Relaxed structures from a DFT study of Au on Ti's site in TiO2 (I41/amd)

They can include metastable forms and reference structures, such as a clean host or a free molecule. Learned potentials proposed many of the starting structures, and made any amorphous part.

A periodic cell (AuO48Ti23, charge -1), relaxed in r2SCAN:
72
Lattice="0 0 9.58 -7.5551 7.5551 0 -9.4438 -1.8888 4.79" pbc="T T T"
Ti -3.82 2.817 1.197
Ti -7.521 6.549 1.177
O -5.699 2.775 1.624
O -9.414 6.546 1.585
O -7.572 2.84 3.166
O -11.305 6.617 3.16
O -7.529 6.603 3.159
O -3.834 2.756 3.29
Ti -9.434 2.887 3.526
Ti -5.633 -0.965 3.577
Ti -5.664 2.796 3.606
Ti -9.423 6.622 3.566
O -9.428 0.911 3.749
O -5.703 0.906 3.998
O -1.857 0.94 3.978
O -13.189 4.701 3.966
O -9.438 4.743 3.954
O -5.676 4.708 3.976
O -9.461 -1.053 5.48
O -13.353 2.831 5.543
O -9.39 2.879 5.483
O -5.533 -0.99 5.551
O -5.66 2.814 5.58
O -9.447 6.595 5.555
Au -9.427 0.907 5.731
Ti -5.568 0.906 5.979
Ti -1.844 0.945 5.967
Ti -13.201 4.69 5.959
Ti -9.432 4.724 5.971
Ti -5.653 4.69 5.958
O -3.694 0.974 6.414
O -15.085 4.749 6.382
O -11.317 4.657 6.378
O -7.537 4.736 6.371
O -7.282 0.824 6.49
O -11.564 1.136 6.497
O -9.425 0.905 7.811
O -1.825 0.859 7.948
O -9.428 4.663 7.946
O -5.651 4.652 7.944
O -13.2 4.69 7.954
O -5.556 0.925 8.084
Ti -11.331 0.946 8.335
Ti -7.489 0.903 8.335
Ti -3.72 0.931 8.396
Ti -15.087 4.7 8.368
Ti -11.319 4.698 8.369
Ti -7.532 4.659 8.352
O -7.506 6.531 8.745
O -7.504 -0.973 8.781
O -11.328 2.819 8.791
O -7.533 2.787 8.773
O -3.69 2.82 8.788
O -11.261 6.576 8.773
O -15.056 4.692 10.35
O -7.514 4.679 10.346
O -11.259 0.928 10.375
O -7.587 0.908 10.378
O -3.714 0.918 10.377
O -11.352 4.701 10.353
Ti -7.498 -0.97 10.752
Ti -11.337 2.808 10.76
Ti -7.552 2.779 10.765
Ti -11.292 6.589 10.752
O -9.395 -1.019 11.131
O -9.444 2.87 11.135
O -5.623 -0.934 11.154
O -13.214 2.793 11.159
O -7.506 -1.027 12.735
O -11.336 2.845 12.742
Ti -9.405 -1.048 13.097
Ti -13.212 2.806 13.161

A periodic cell (AuO48Ti23, charge -3), relaxed in r2SCAN:
72
Lattice="0 0 9.58 -7.5551 7.5551 0 -9.4438 -1.8888 4.79" pbc="T T T"
Ti -3.777 2.863 1.234
Ti -7.563 6.542 1.161
O -9.432 6.588 1.626
O -5.69 2.89 1.651
O -7.58 2.876 3.221
O -11.335 6.648 3.195
O -7.547 6.566 3.214
O -3.845 2.738 3.254
Ti -5.661 -0.927 3.58
O -9.409 0.875 3.641
Ti -5.685 2.839 3.608
Ti -9.439 6.574 3.63
Ti -9.449 2.692 3.705
O -5.744 0.937 4.01
O -1.933 0.968 3.989
O -13.18 4.742 3.996
O -9.48 4.735 3.953
O -5.637 4.735 3.983
O -9.53 -1.155 5.287
O -9.468 2.853 5.527
O -5.72 -0.93 5.583
O -13.356 2.88 5.555
O -5.542 2.867 5.578
O -9.454 6.609 5.569
Ti -1.911 0.958 5.927
Ti -9.455 4.631 5.926
Ti -5.668 0.966 6.015
Ti -13.232 4.741 5.985
Ti -5.629 4.734 5.979
O -7.551 4.702 6.345
O -3.763 0.947 6.401
O -15.134 4.746 6.394
O -11.352 4.736 6.381
O -7.386 1.248 6.507
O -11.505 1.281 6.501
Au -9.453 -0.015 6.823
O -1.867 0.872 7.905
O -5.647 4.678 7.94
O -9.457 4.602 7.951
O -13.22 4.756 7.958
O -5.565 0.865 8.054
Ti -7.562 4.706 8.316
Ti -11.364 1 8.366
Ti -7.5 1.014 8.363
Ti -3.725 0.962 8.392
Ti -15.119 4.73 8.386
Ti -11.32 4.725 8.381
O -9.431 1.129 8.468
O -7.525 6.49 8.675
O -7.489 -0.93 8.781
O -7.404 2.833 8.849
O -3.734 2.844 8.791
O -11.469 2.873 8.831
O -11.261 6.604 8.803
O -15.094 4.725 10.349
O -7.592 4.705 10.348
O -11.421 0.974 10.431
O -3.699 0.966 10.388
O -11.302 4.745 10.374
O -7.46 0.953 10.454
Ti -7.525 -0.907 10.728
Ti -11.297 2.831 10.808
Ti -7.575 2.829 10.817
Ti -11.3 6.616 10.778
O -9.426 -0.961 11.029
O -9.449 2.84 11.133
O -5.623 -0.936 11.167
O -13.212 2.937 11.2
O -7.521 -1.043 12.698
O -11.335 2.827 12.786
Ti -9.425 -0.916 13.005
Ti -13.217 2.842 13.173

A periodic cell (AuO48Ti23, charge +3), relaxed in HSE06:
72
Lattice="0 0 9.58 -7.5551 7.5551 0 -9.4438 -1.8888 4.79" pbc="T T T"
Ti -3.895 2.867 1.15
Ti -7.504 6.392 1.27
O -5.712 2.847 1.624
O -9.382 6.773 1.598
O -11.293 6.612 3.139
O -7.597 2.774 3.185
O -3.813 2.828 3.192
O -7.535 6.554 3.204
Ti -5.621 -0.971 3.572
Ti -5.74 2.807 3.612
Ti -9.509 2.971 3.56
Ti -9.42 6.684 3.573
O -9.57 0.899 4.032
O -5.613 0.924 3.98
O -1.834 0.986 3.999
O -13.22 4.726 3.991
O -5.673 4.682 4.045
O -9.441 4.756 3.99
O -5.587 -0.972 5.545
O -13.255 2.844 5.541
O -9.557 2.944 5.529
O -5.824 2.771 5.586
O -9.454 6.654 5.559
Ti -5.448 0.892 5.915
O -8.737 -0.749 5.959
O -7.755 0.229 6.02
Au -9.548 1.046 5.991
Ti -1.836 0.998 5.952
Ti -13.203 4.703 5.987
Ti -5.693 4.654 5.998
Ti -9.478 4.837 6.035
O -3.739 0.987 6.358
O -11.447 1.065 6.446
O -15.084 4.644 6.429
O -7.58 4.738 6.44
O -11.343 4.752 6.433
O -5.823 0.945 7.792
O -9.402 1.072 7.947
O -1.917 0.945 7.951
O -13.226 4.721 7.98
O -9.448 4.798 7.981
O -5.703 4.766 7.981
Ti -11.47 1.012 8.414
Ti -3.74 0.955 8.399
Ti -15.084 4.673 8.403
Ti -7.565 4.684 8.366
Ti -11.359 4.755 8.397
Ti -7.554 0.901 8.518
O -7.564 -0.978 8.819
O -3.855 2.837 8.782
O -11.371 2.87 8.815
O -7.555 2.86 8.814
O -11.378 6.646 8.784
O -7.557 6.764 8.97
O -3.794 0.97 10.325
O -7.554 0.925 10.355
O -11.332 0.969 10.364
O -15.104 4.687 10.388
O -7.603 4.683 10.409
O -11.293 4.758 10.373
Ti -7.443 -1.058 10.777
Ti -7.608 2.779 10.811
Ti -11.375 2.876 10.777
Ti -11.265 6.637 10.766
O -9.426 -0.949 11.2
O -5.632 -0.948 11.167
O -13.258 2.792 11.182
O -9.47 2.832 11.191
O -7.523 -0.94 12.735
O -11.369 2.867 12.74
Ti -9.403 -0.948 13.037
Ti -13.253 2.86 13.158

A periodic cell (AuO48Ti23, charge +2, net moment 1 μB), relaxed in HSE06:
72
Lattice="0 0 9.58 -7.5551 7.5551 0 -9.4438 -1.8888 4.79" pbc="T T T"
Ti -3.858 2.832 1.116
Ti -7.545 6.531 1.265
O -5.686 2.84 1.599
O -9.449 6.578 1.632
O -7.57 2.82 3.178
O -3.825 2.831 3.171
O -11.324 6.616 3.185
O -7.555 6.57 3.183
Ti -5.656 -0.97 3.593
Ti -9.472 2.905 3.595
Ti -5.744 2.858 3.606
Ti -9.458 6.622 3.586
O -5.655 0.943 4.004
O -1.82 0.953 3.995
O -13.209 4.714 4.007
O -9.447 4.705 4.039
O -5.678 4.724 4.013
O -9.436 0.936 4.089
O -9.433 -0.992 5.613
O -5.656 -0.956 5.558
O -13.234 2.832 5.559
O -5.658 2.84 5.556
O -9.452 2.867 5.613
O -9.432 6.625 5.574
Ti -5.58 0.929 5.906
Au -9.443 0.938 6.034
Ti -1.851 0.957 5.992
Ti -13.215 4.713 5.991
Ti -5.663 4.718 5.992
Ti -9.442 4.791 6.054
O -11.388 0.928 6.416
O -7.493 0.948 6.42
O -3.752 0.93 6.392
O -15.098 4.7 6.422
O -11.336 4.742 6.422
O -7.542 4.752 6.423
O -9.441 0.937 8.002
O -5.609 0.919 7.966
O -1.862 0.93 7.967
O -13.216 4.708 7.982
O -9.433 4.732 7.974
O -5.664 4.692 7.974
Ti -7.334 0.923 8.43
Ti -3.693 0.91 8.395
Ti -11.544 0.951 8.429
Ti -15.093 4.713 8.384
Ti -11.341 4.718 8.385
Ti -7.535 4.7 8.38
O -7.596 -0.936 8.784
O -11.275 2.807 8.785
O -7.598 2.808 8.785
O -3.767 2.819 8.792
O -11.299 6.592 8.803
O -7.532 6.612 8.826
O -3.788 0.925 10.346
O -11.4 0.94 10.36
O -7.493 0.935 10.36
O -15.103 4.731 10.359
O -11.341 4.7 10.358
O -7.566 4.696 10.364
Ti -7.528 -0.974 10.79
Ti -11.347 2.844 10.79
Ti -7.582 2.805 10.778
Ti -11.326 6.599 10.778
O -5.657 -0.963 11.195
O -9.427 -0.905 11.219
O -9.452 2.797 11.217
O -13.223 2.85 11.196
O -7.54 -0.96 12.759
O -11.335 2.82 12.758
Ti -9.405 -1.029 13.175
Ti -13.223 2.847 13.171

A periodic cell (AuO48Ti23, charge +1), relaxed in HSE06:
72
Lattice="0 0 9.58 -7.5551 7.5551 0 -9.4438 -1.8888 4.79" pbc="T T T"
Ti -3.832 2.829 1.146
Ti -7.55 6.55 1.265
O -5.672 2.832 1.605
O -9.453 6.604 1.641
O -7.545 2.828 3.181
O -3.768 2.829 3.154
O -11.331 6.593 3.185
O -7.554 6.593 3.189
Ti -5.668 -0.967 3.594
Ti -9.443 2.892 3.589
Ti -5.671 2.852 3.597
Ti -9.466 6.618 3.604
O -9.438 0.934 4.029
O -5.651 0.939 4.005
O -1.895 0.932 4.02
O -13.21 4.713 4.013
O -9.435 4.709 4.043
O -5.66 4.718 4.014
O -9.424 -0.99 5.605
O -5.667 -0.955 5.564
O -13.224 2.831 5.564
O -5.638 2.839 5.557
O -9.461 2.864 5.605
O -9.43 6.613 5.594
Ti -5.607 0.932 5.933
Au -9.437 0.938 5.995
Ti -1.87 0.952 5.997
Ti -13.217 4.714 5.994
Ti -5.663 4.713 5.995
Ti -9.44 4.773 6.053
O -11.365 0.914 6.383
O -3.768 0.936 6.398
O -7.513 0.966 6.385
O -15.101 4.697 6.427
O -11.336 4.744 6.427
O -7.54 4.729 6.43
O -5.663 0.923 7.949
O -9.439 0.938 7.962
O -1.886 0.925 7.969
O -13.215 4.71 7.979
O -9.433 4.706 7.981
O -5.655 4.712 7.976
Ti -11.392 0.942 8.401
Ti -7.482 0.931 8.4
Ti -3.763 0.914 8.385
Ti -15.091 4.719 8.393
Ti -11.34 4.711 8.395
Ti -7.526 4.7 8.396
O -7.536 -0.953 8.802
O -11.337 2.824 8.806
O -7.527 2.829 8.812
O -3.771 2.821 8.795
O -11.317 6.596 8.803
O -7.547 6.606 8.828
O -3.806 0.928 10.347
O -11.332 0.939 10.351
O -7.562 0.936 10.351
O -15.112 4.72 10.369
O -11.332 4.714 10.371
O -7.567 4.71 10.382
Ti -7.536 -0.968 10.782
Ti -11.343 2.843 10.784
Ti -7.564 2.813 10.783
Ti -11.329 6.607 10.781
O -9.438 -0.937 11.218
O -5.667 -0.948 11.198
O -13.215 2.838 11.199
O -9.442 2.827 11.219
O -7.547 -0.972 12.759
O -11.327 2.831 12.759
Ti -9.432 -1.021 13.167
Ti -13.208 2.84 13.174

A periodic cell (AuO48Ti23, net moment 1 μB), relaxed in HSE06:
72
Lattice="0 0 9.58 -7.5551 7.5551 0 -9.4438 -1.8888 4.79" pbc="T T T"
Ti -3.817 2.83 1.176
Ti -7.55 6.545 1.223
O -5.675 2.836 1.618
O -9.455 6.587 1.621
O -7.557 2.835 3.177
O -3.802 2.831 3.189
O -11.341 6.629 3.181
O -7.549 6.614 3.174
Ti -5.667 -0.96 3.597
Ti -5.688 2.843 3.605
Ti -9.446 2.897 3.612
Ti -9.451 6.631 3.579
O -5.673 0.939 4.02
O -1.902 0.955 4.012
O -13.208 4.712 4.012
O -5.672 4.718 4.017
O -9.446 4.762 3.964
O -9.435 0.931 4.076
O -9.429 -1.117 5.534
O -9.456 2.991 5.532
O -5.667 -0.957 5.567
O -13.22 2.832 5.568
O -5.644 2.834 5.571
O -9.425 6.638 5.559
Ti -5.621 0.933 5.964
Ti -1.864 0.956 5.993
Ti -13.217 4.715 5.996
Ti -5.659 4.714 5.995
Ti -9.44 4.774 6.015
Au -9.439 0.938 6.075
O -11.399 0.929 6.438
O -3.764 0.938 6.409
O -7.481 0.95 6.438
O -15.097 4.667 6.422
O -7.538 4.745 6.411
O -11.34 4.771 6.424
O -9.438 0.942 8.039
O -5.63 0.916 7.982
O -1.876 0.917 7.965
O -13.215 4.712 7.977
O -9.438 4.686 7.963
O -5.646 4.68 7.97
Ti -11.402 0.944 8.407
Ti -7.474 0.927 8.407
Ti -3.748 0.921 8.396
Ti -15.099 4.717 8.386
Ti -11.333 4.711 8.388
Ti -7.536 4.692 8.373
O -7.528 -0.964 8.806
O -11.35 2.834 8.809
O -7.514 2.804 8.806
O -3.754 2.821 8.809
O -11.303 6.596 8.807
O -7.537 6.552 8.755
O -7.576 4.683 10.35
O -11.351 0.949 10.369
O -7.539 0.926 10.368
O -3.801 0.933 10.361
O -15.112 4.715 10.368
O -11.331 4.718 10.37
Ti -7.548 -0.969 10.786
Ti -11.332 2.843 10.785
Ti -7.57 2.808 10.776
Ti -11.332 6.606 10.784
O -5.666 -0.96 11.2
O -9.436 -0.926 11.201
O -13.216 2.848 11.202
O -9.445 2.816 11.199
O -7.547 -0.977 12.756
O -11.326 2.832 12.756
Ti -9.429 -1.013 13.193
Ti -13.208 2.833 13.175

A periodic cell (AuO48Ti23, charge -1), relaxed in HSE06:
72
Lattice="0 0 9.58 -7.5551 7.5551 0 -9.4438 -1.8888 4.79" pbc="T T T"
Ti -7.55 6.558 1.135
Ti -3.787 2.806 1.245
O -5.642 2.833 1.645
O -9.431 6.656 1.591
O -7.538 6.659 3.136
O -7.551 2.865 3.179
O -3.821 2.869 3.248
O -11.326 6.64 3.165
Ti -5.657 -0.96 3.579
O -9.433 0.93 3.61
Ti -5.697 2.832 3.628
Ti -9.425 6.598 3.588
Ti -9.448 2.741 3.652
O -9.41 4.787 3.949
O -5.712 0.925 4.034
O -1.86 0.987 4.029
O -13.215 4.705 4.015
O -5.681 4.725 4.018
O -9.43 -1.052 5.303
O -9.462 2.905 5.474
O -9.485 6.619 5.545
O -5.626 -0.968 5.556
O -13.185 2.811 5.601
O -5.721 2.811 5.596
Ti -1.894 0.902 5.946
Ti -9.445 4.654 5.929
Ti -5.666 0.892 6.01
Ti -13.213 4.701 5.99
Ti -5.65 4.709 5.997
O -3.806 0.937 6.384
O -15.107 4.714 6.383
O -11.334 4.727 6.408
O -7.553 4.745 6.392
Au -9.446 0.433 6.538
O -11.384 0.701 6.59
O -7.509 0.693 6.586
O -1.898 0.908 7.908
O -5.616 0.993 8.006
O -9.452 4.625 7.962
O -5.646 4.7 7.959
O -13.233 4.763 7.95
O -9.441 1.351 8.264
Ti -7.567 4.746 8.341
Ti -3.743 0.954 8.379
Ti -15.112 4.73 8.371
Ti -11.317 4.738 8.371
Ti -11.41 1.016 8.522
Ti -7.467 1.019 8.512
O -7.559 6.532 8.725
O -7.554 -0.935 8.819
O -3.702 2.834 8.834
O -11.485 2.892 8.847
O -11.299 6.616 8.788
O -7.396 2.856 8.86
O -3.826 0.942 10.346
O -15.071 4.704 10.347
O -7.516 0.949 10.43
O -11.365 0.975 10.428
O -7.564 4.728 10.373
O -11.315 4.757 10.372
Ti -7.525 -0.981 10.757
Ti -11.304 2.886 10.82
Ti -7.576 2.859 10.817
Ti -11.31 6.621 10.776
O -9.435 -0.999 11.074
O -9.437 2.882 11.122
O -5.643 -0.954 11.182
O -13.226 2.833 11.212
O -7.526 -1.008 12.707
O -11.332 2.882 12.756
Ti -9.435 -0.858 13.019
Ti -13.22 2.818 13.177

A periodic cell (AuO48Ti23, charge -2, net moment 1 μB), relaxed in HSE06:
72
Lattice="0 0 9.58 -7.5551 7.5551 0 -9.4438 -1.8888 4.79" pbc="T T T"
Ti -3.784 2.84 1.245
Ti -7.55 6.598 1.159
O -5.676 2.846 1.634
O -9.445 6.599 1.602
O -3.848 2.833 3.244
O -7.568 2.873 3.162
O -11.34 6.637 3.172
O -7.546 6.667 3.16
Ti -9.438 2.782 3.513
Ti -5.664 -0.939 3.596
Ti -5.659 2.823 3.612
Ti -9.436 6.6 3.578
O -9.436 4.791 3.947
O -5.719 0.933 4.03
O -1.932 0.956 4.032
O -13.219 4.721 4.016
O -5.697 4.729 4.015
O -9.43 -1.066 5.44
O -9.458 2.954 5.441
O -5.658 -0.952 5.575
O -13.238 2.841 5.576
O -5.664 2.835 5.587
O -9.471 6.616 5.557
Au -9.442 0.944 5.912
Ti -9.451 4.734 5.948
Ti -5.658 0.94 6.034
Ti -1.901 0.94 5.989
Ti -13.221 4.722 5.989
Ti -5.67 4.72 5.989
O -3.769 0.934 6.423
O -15.102 4.713 6.407
O -11.342 4.738 6.405
O -7.555 4.741 6.393
O -11.457 0.949 6.542
O -7.429 0.937 6.543
O -1.876 0.897 7.949
O -9.453 4.655 7.949
O -5.594 0.945 8.035
O -13.221 4.718 7.963
O -5.658 4.686 7.962
Ti -11.274 0.937 8.448
Ti -7.611 0.948 8.449
Ti -3.784 0.951 8.404
Ti -15.114 4.72 8.384
Ti -11.328 4.721 8.384
Ti -7.562 4.731 8.366
O -9.443 0.946 8.464
O -7.56 6.54 8.737
O -7.499 -0.961 8.822
O -11.382 2.849 8.822
O -7.508 2.821 8.824
O -3.712 2.844 8.821
O -11.295 6.602 8.806
O -7.53 4.717 10.347
O -7.5 0.934 10.446
O -3.791 0.942 10.377
O -11.39 0.954 10.445
O -15.081 4.705 10.357
O -11.368 4.738 10.357
Ti -7.544 -0.953 10.778
Ti -11.346 2.843 10.778
Ti -7.545 2.839 10.776
Ti -11.33 6.613 10.78
O -9.433 -1.035 11.115
O -9.453 2.926 11.116
O -5.652 -0.958 11.202
O -13.236 2.85 11.201
O -7.539 -0.999 12.742
O -11.349 2.887 12.74
O -9.451 0.943 13.025
Ti -9.447 -0.896 13.093
Ti -13.221 2.825 13.176

A periodic cell (AuO48Ti23, charge -3), relaxed in HSE06:
72
Lattice="0 0 9.58 -7.5551 7.5551 0 -9.4438 -1.8888 4.79" pbc="T T T"
Ti -7.56 6.675 1.128
Ti -3.827 2.801 1.244
O -5.666 2.785 1.607
O -9.453 6.633 1.588
O -7.54 2.951 3.084
O -3.876 2.964 3.241
O -11.357 6.668 3.151
O -7.559 6.668 3.169
Ti -9.386 2.789 3.517
Ti -5.674 -0.932 3.597
O -9.371 0.984 3.585
Ti -5.671 2.836 3.622
Ti -9.443 6.62 3.56
O -9.563 4.825 3.94
O -5.716 0.95 4.014
O -13.203 4.707 4.022
O -5.72 4.748 4.033
O -2.005 0.93 4.104
O -8.941 3.049 5.369
O -9.378 -1.023 5.475
O -5.656 -0.957 5.572
O -13.212 2.816 5.597
O -5.689 2.844 5.593
O -9.398 6.612 5.579
Ti -9.415 4.775 5.942
Ti -1.879 0.939 6.05
Au -10.271 1.749 5.985
Ti -13.215 4.715 5.987
Ti -5.67 4.759 5.99
Ti -5.73 0.95 6.051
O -3.763 0.909 6.438
O -15.097 4.708 6.403
O -11.314 4.712 6.376
O -7.508 4.867 6.426
O -7.476 0.893 6.498
O -11.553 0.407 6.61
O -9.442 4.655 7.934
O -1.862 0.941 8.001
O -5.616 0.957 8.014
O -13.204 4.705 7.952
O -5.639 4.675 7.988
Ti -7.649 0.922 8.31
O -9.479 0.866 8.394
Ti -3.787 0.926 8.377
Ti -15.122 4.734 8.374
Ti -11.311 4.698 8.38
Ti -7.539 4.732 8.384
Ti -11.282 0.887 8.453
O -7.574 6.559 8.748
O -7.502 -0.962 8.798
O -11.352 2.828 8.821
O -7.551 2.808 8.763
O -3.712 2.832 8.83
O -11.282 6.584 8.776
O -3.931 0.896 10.336
O -15.068 4.726 10.347
O -11.359 4.727 10.342
O -7.511 4.708 10.325
O -7.511 0.932 10.42
O -11.39 0.945 10.45
Ti -7.549 2.824 10.715
Ti -7.587 -0.911 10.777
Ti -11.331 2.83 10.778
Ti -11.369 6.615 10.774
O -9.429 -0.984 11.135
O -9.442 2.892 11.101
O -5.67 -0.991 11.207
O -13.227 2.857 11.211
O -11.327 2.859 12.732
O -7.537 -0.991 12.755
Ti -9.418 -0.845 13.243
Ti -13.2 2.812 13.176

A periodic cell (AuO48Ti23, charge +3), relaxed in DD-RSH-CAM:
72
Lattice="0 0 9.58 -7.5551 7.5551 0 -9.4438 -1.8888 4.79" pbc="T T T"
Ti -3.89 2.866 1.149
Ti -7.507 6.383 1.269
O -5.709 2.835 1.632
O -9.388 6.724 1.612
O -11.302 6.621 3.137
O -7.596 2.788 3.176
O -3.815 2.834 3.182
O -7.536 6.565 3.191
Ti -5.624 -0.97 3.577
Ti -5.73 2.812 3.612
Ti -9.509 2.966 3.564
Ti -9.425 6.674 3.573
O -9.57 0.895 4.038
O -5.623 0.925 3.994
O -1.847 0.985 4.009
O -13.22 4.724 4.004
O -5.68 4.691 4.048
O -9.447 4.757 4.002
O -5.598 -0.965 5.538
O -13.257 2.843 5.535
O -9.554 2.945 5.521
O -5.777 2.777 5.573
O -9.444 6.652 5.551
Ti -5.44 0.896 5.915
Ti -1.842 0.99 5.946
O -8.747 -0.721 5.969
O -7.784 0.24 6.007
Au -9.554 1.053 5.986
Ti -13.206 4.705 5.987
Ti -5.688 4.668 5.996
Ti -9.477 4.833 6.036
O -3.735 0.97 6.378
O -15.09 4.655 6.436
O -7.578 4.722 6.445
O -11.343 4.754 6.44
O -11.445 1.06 6.454
O -5.843 0.946 7.771
O -1.908 0.949 7.943
O -9.398 1.07 7.937
O -13.224 4.721 7.968
O -9.447 4.793 7.973
O -5.703 4.761 7.971
Ti -11.466 1.011 8.411
Ti -3.716 0.957 8.407
Ti -15.086 4.677 8.398
Ti -7.567 4.66 8.358
Ti -11.359 4.753 8.396
Ti -7.555 0.903 8.522
O -7.56 -0.969 8.829
O -3.849 2.835 8.791
O -11.37 2.864 8.823
O -7.56 2.851 8.822
O -11.373 6.646 8.795
O -7.557 6.783 8.992
O -3.777 0.968 10.32
O -7.549 0.928 10.35
O -11.34 0.967 10.35
O -15.101 4.692 10.375
O -7.583 4.679 10.388
O -11.303 4.756 10.362
Ti -7.449 -1.053 10.777
Ti -7.6 2.784 10.818
Ti -11.372 2.873 10.778
Ti -11.28 6.632 10.769
O -9.429 -0.953 11.205
O -5.638 -0.952 11.18
O -13.257 2.803 11.194
O -9.468 2.841 11.205
O -7.531 -0.943 12.725
O -11.364 2.868 12.732
Ti -9.405 -0.947 13.033
Ti -13.252 2.86 13.159

A periodic cell (AuO48Ti23, charge +2, net moment 1 μB), relaxed in DD-RSH-CAM:
72
Lattice="0 0 9.58 -7.5551 7.5551 0 -9.4438 -1.8888 4.79" pbc="T T T"
Ti -3.859 2.832 1.12
Ti -7.546 6.531 1.262
O -5.687 2.837 1.611
O -9.447 6.581 1.643
O -7.572 2.825 3.17
O -3.826 2.832 3.16
O -11.325 6.614 3.174
O -7.555 6.584 3.173
Ti -5.656 -0.971 3.593
Ti -9.47 2.915 3.59
Ti -5.739 2.856 3.606
Ti -9.459 6.623 3.586
O -5.658 0.942 4.014
O -1.839 0.955 4.007
O -13.211 4.714 4.02
O -9.447 4.71 4.046
O -5.681 4.723 4.023
O -9.438 0.936 4.087
O -5.652 -0.954 5.549
O -5.657 2.838 5.547
O -9.433 -0.994 5.596
O -13.234 2.83 5.55
O -9.451 2.868 5.598
O -9.429 6.626 5.565
Ti -5.579 0.93 5.91
Au -9.44 0.938 6.018
Ti -1.856 0.953 5.993
Ti -13.216 4.713 5.991
Ti -5.664 4.719 5.992
Ti -9.443 4.791 6.051
O -11.384 0.93 6.426
O -7.495 0.945 6.429
O -3.75 0.931 6.403
O -15.1 4.698 6.432
O -11.334 4.74 6.432
O -7.545 4.745 6.433
O -9.441 0.937 8.008
O -5.607 0.921 7.955
O -1.862 0.929 7.96
O -13.216 4.71 7.97
O -9.433 4.723 7.964
O -5.663 4.696 7.963
Ti -7.326 0.922 8.436
Ti -3.697 0.912 8.394
Ti -11.551 0.951 8.436
Ti -15.092 4.71 8.384
Ti -11.341 4.721 8.386
Ti -7.533 4.699 8.379
O -7.578 -0.936 8.796
O -11.294 2.807 8.798
O -7.585 2.806 8.798
O -3.766 2.82 8.802
O -11.3 6.593 8.814
O -7.535 6.607 8.832
O -3.786 0.927 10.337
O -15.105 4.729 10.349
O -11.337 4.702 10.348
O -11.393 0.94 10.353
O -7.497 0.935 10.353
O -7.566 4.695 10.354
Ti -7.527 -0.974 10.79
Ti -11.349 2.845 10.79
Ti -7.578 2.809 10.78
Ti -11.326 6.598 10.779
O -5.657 -0.963 11.206
O -9.428 -0.915 11.224
O -13.223 2.847 11.207
O -9.451 2.802 11.223
O -7.543 -0.963 12.751
O -11.333 2.827 12.75
Ti -9.407 -1.04 13.169
Ti -13.222 2.848 13.171

A periodic cell (AuO48Ti23, charge +1), relaxed in DD-RSH-CAM:
72
Lattice="0 0 9.58 -7.5551 7.5551 0 -9.4438 -1.8888 4.79" pbc="T T T"
Ti -3.835 2.829 1.142
Ti -7.549 6.547 1.268
O -5.671 2.831 1.617
O -9.451 6.593 1.648
O -3.768 2.832 3.143
O -7.546 2.832 3.173
O -11.333 6.593 3.176
O -7.556 6.588 3.184
Ti -5.669 -0.965 3.596
Ti -9.443 2.89 3.588
Ti -5.673 2.851 3.6
Ti -9.465 6.619 3.599
O -9.437 0.936 4.034
O -5.645 0.941 4.013
O -1.896 0.933 4.029
O -13.212 4.714 4.023
O -5.657 4.72 4.024
O -9.439 4.708 4.055
O -5.64 2.837 5.549
O -9.432 -0.993 5.6
O -5.658 -0.956 5.554
O -13.23 2.83 5.554
O -9.451 2.865 5.6
O -9.436 6.612 5.581
Ti -5.603 0.932 5.931
Au -9.442 0.937 5.996
Ti -1.87 0.951 5.997
Ti -13.215 4.713 5.995
Ti -5.661 4.714 5.995
Ti -9.44 4.775 6.056
O -11.369 0.924 6.388
O -3.766 0.938 6.409
O -7.509 0.955 6.39
O -15.099 4.699 6.435
O -11.334 4.74 6.435
O -7.54 4.734 6.438
O -5.666 0.923 7.938
O -9.439 0.937 7.958
O -1.887 0.924 7.961
O -13.216 4.71 7.969
O -9.434 4.719 7.975
O -5.656 4.715 7.965
Ti -11.391 0.943 8.4
Ti -7.485 0.931 8.401
Ti -3.763 0.917 8.387
Ti -15.092 4.72 8.391
Ti -11.341 4.711 8.391
Ti -7.528 4.702 8.391
O -7.536 -0.951 8.815
O -11.335 2.824 8.816
O -7.53 2.829 8.821
O -3.78 2.822 8.801
O -11.323 6.598 8.815
O -7.543 6.609 8.84
O -11.333 0.938 10.341
O -7.556 0.936 10.342
O -3.803 0.927 10.339
O -15.107 4.719 10.358
O -11.335 4.712 10.359
O -7.559 4.708 10.369
Ti -7.535 -0.967 10.784
Ti -11.341 2.841 10.784
Ti -7.564 2.812 10.785
Ti -11.328 6.604 10.783
O -5.665 -0.951 11.209
O -9.437 -0.946 11.227
O -13.214 2.836 11.209
O -9.441 2.831 11.227
O -7.55 -0.969 12.751
O -11.327 2.833 12.75
Ti -9.433 -1.017 13.168
Ti -13.209 2.84 13.175
